Relaxed structures: Li4AgF5

One point defect at a time was put into Li4AgF5: Li vacancy (6-fold site); Li vacancy (5-fold site); Li interstitial. The perfect cell has 30 atoms. Its lattice was held, and the atoms relaxed.

Li4AgF5 (C2/m), relaxed in PBEsol (Quantum ESPRESSO):
{"group": "C2/m", "cell": {"a": 9.564, "b": 2.834, "c": 8.023, "beta": 115.74}, "sites": [["Ag", "2b", 0, 0.5, 0], ["F", "2d", 0, 0.5, 0.5], ["F", "4i", 0.0953, 0, 0.8304], ["F", "4i", 0.21, 0.5, 0.3315], ["Li", "4i", 0.1006, 0, 0.4038], ["Li", "4i", 0.1766, 0.5, 0.7376]]}

A neutral Li vacancy (6-fold site) in Li4AgF5 (C2/m), 30-atom cell, spin-polarized, relaxed in PBEsol (Quantum ESPRESSO):
29
Lattice="4.7822 -4.2516 0.0032 4.7822 4.2516 0.0032 -3.4892 0 7.2242" pbc="T T T"
F 3.351 -1.374 1.151
F 8.134 -0.043 1.154
F 3.397 1.417 1.172
Li 6.98 1.417 1.863
Li 6.967 -1.462 1.966
Li 2.185 0.045 1.963
F 0.83 1.417 2.145
F 0.913 -1.408 2.383
F 5.695 -0.01 2.386
Li 4.394 -1.435 2.962
Li -0.388 0.018 2.959
Li 4.329 1.417 2.984
F 3.082 -2.834 3.578
F 3.112 -0.063 3.57
F 3.112 2.897 3.57
Li 1.699 -1.332 4.266
Li 6.481 -0.085 4.269
F 5.172 1.417 4.813
F 5.111 -1.331 4.954
F 0.329 -0.086 4.951
Li 3.801 0.04 5.299
Li -0.834 1.417 5.268
Li 3.801 2.795 5.299
F 2.663 -1.423 6.032
F -2.119 0.006 6.028
F 2.983 1.417 6.479
Ag 1.164 -2.834 7.145
Ag 1.295 0.005 7.191
Ag 1.295 2.829 7.191

A neutral Li vacancy (5-fold site) in Li4AgF5 (C2/m), 30-atom cell, spin-polarized, relaxed in PBEsol (Quantum ESPRESSO):
29
Lattice="4.7822 -4.2516 0.0032 4.7822 4.2516 0.0032 -3.4892 0 7.2242" pbc="T T T"
Ag 4.923 -2.863 0.093
Ag 4.923 2.863 0.093
F 3.403 -1.494 1.061
F 3.403 1.494 1.061
F 8.128 0 1.207
Li 6.96 -1.452 1.91
Li 6.96 1.452 1.91
F 0.785 -1.535 2.437
F 5.65 0 2.387
F 0.785 1.535 2.437
Li 4.252 -1.346 2.876
Li -0.339 0 2.88
Li 4.252 1.346 2.876
F 3.007 -2.81 3.625
F 3.007 2.81 3.625
F 3.087 0 3.708
Li 1.719 -1.375 4.177
Li 1.719 1.375 4.177
Li 6.473 0 4.292
F 0.402 0 4.81
F 5.21 -1.416 4.954
F 5.21 1.416 4.954
Li -0.884 -1.447 5.299
Li -0.884 1.447 5.299
Li 3.914 0 5.384
F -2.016 0 6.034
F 2.717 -1.395 6.1
F 2.717 1.395 6.1
Ag 1.218 0 7.2

A neutral Li interstitial in Li4AgF5 (C2/m), 30-atom cell, relaxed in PBEsol (Quantum ESPRESSO):
31
Lattice="4.7822 -4.2516 0.0032 4.7822 4.2516 0.0032 -3.4892 0 7.2242" pbc="T T T"
Li 0.59 0 0.986
F 8.267 0 1.289
F 3.32 -1.432 1.445
F 3.32 1.432 1.445
Li 6.982 -1.413 1.87
Li 6.982 1.413 1.87
Li 2.459 0 2.096
F 0.89 -1.318 2.328
F 5.719 0 2.349
F 0.89 1.318 2.328
Li 4.444 -1.518 2.902
Li 4.444 1.518 2.902
Li -0.51 0 3.08
F 2.996 -2.878 3.688
F 2.996 2.878 3.688
F 2.961 0 3.781
Li 6.448 0 4.143
Li 1.738 -1.403 4.308
Li 1.738 1.403 4.308
F 5.255 -1.398 4.597
F 5.255 1.398 4.597
F 0.306 0 4.787
Li 3.942 0 5.289
Li -1.058 -1.262 5.417
Li -1.058 1.262 5.417
F 3.071 -1.454 6.135
F 3.071 1.454 6.135
F -2.187 0 6.388
Ag 0.757 -2.518 6.875
Ag 0.757 2.518 6.875
Ag 1.498 0 7.188
